Relaxed structures: Sr2ScNbO6

In Sr2ScNbO6, every Sr atom was replaced by Ca or Ba. Each began in the structure of Sr2ScNbO6, and the atoms and the lattice relaxed within its symmetry.

Ba2ScNbO6 (P4/mmm), held on the lattice of Sr2ScNbO6, relaxed in PBE (VASP):
{"group": "P4/mmm", "cell": {"a": 4.075, "c": 8.204}, "sites": [["Ba", "2g", 0, 0, 0.2694], ["Nb", "1c", 0.5, 0.5, 0], ["O", "2e", 0, 0.5, 0.5], ["O", "2f", 0, 0.5, 0], ["O", "2h", 0.5, 0.5, 0.2357], ["Sc", "1d", 0.5, 0.5, 0.5]]}
